Relaxed structures: TaMoS2Te2

In TaMoS2Te2, one Ta atom in 4 was replaced by V, Nb or Sb. All runs used one cell of 24 atoms, in which the atoms and the lattice relaxed.

V substituting for Ta in TaMoS2Te2 (P-6m2), 1 in 4, spin-polarized, relaxed in PBE+D3(BJ) (VASP):
{"group": "P-6m2", "cell": {"a": 6.584, "c": 13.169}, "sites": [["Mo", "1e", "2/3", "1/3", 0], ["Mo", "3j", "1/6", 0.3333, 0], ["S", "2g", 0, 0, 0.1153], ["S", "6n", 0.0002, 0.5001, 0.1154], ["Ta", "3k", 0.5009, 0.0018, 0.5], ["Te", "2i", "2/3", "1/3", 0.3443], ["Te", "6n", 0.163, 0.3261, 0.3489], ["V", "1b", 0, 0, 0.5]]}

Nb substituting for Ta in TaMoS2Te2 (P-6m2), 1 in 4, relaxed in PBE+D3(BJ) (VASP):
{"group": "P-6m2", "cell": {"a": 6.568, "c": 13.256}, "sites": [["Mo", "1e", "2/3", "1/3", 0], ["Mo", "3j", 0.1667, 0.3333, 0], ["Nb", "1b", 0, 0, 0.5], ["S", "2g", 0, 0, 0.1148], ["S", "6n", 0, 0.5, 0.1148], ["Ta", "3k", 0.0022, 0.5011, 0.5], ["Te", "2i", "2/3", "1/3", 0.3449], ["Te", "6n", 0.1663, 0.3327, 0.3443]]}

Sb substituting for Ta in TaMoS2Te2 (P-6m2), 1 in 4, relaxed in PBE+D3(BJ) (VASP):
24
Lattice="6.6138 -0.0484 0 -3.3488 5.704 0 0 0 13.7762" pbc="T T T"
S -0.026 1.892 1.514
S 3.274 1.873 1.518
S -1.703 4.745 1.523
S 1.613 4.716 1.51
Te 4.81 0.871 4.416
Te -0.012 3.884 4.485
Te 1.738 0.868 4.831
Te 3.222 3.795 5.048
Ta 3.512 1.699 6.886
Sb -0.23 1.92 6.886
Ta -1.377 4.572 6.886
Ta 1.45 4.985 6.886
Te 3.222 3.795 8.723
Te 1.738 0.868 8.94
Te -0.012 3.884 9.287
Te 4.81 0.871 9.356
S -1.703 4.745 12.249
S -0.026 1.892 12.257
S 3.274 1.873 12.254
S 1.613 4.716 12.261
Mo 1.629 0.935 13.774
Mo 4.932 0.913 13.774
Mo -0.047 3.791 13.774
Mo 3.267 3.764 13.774
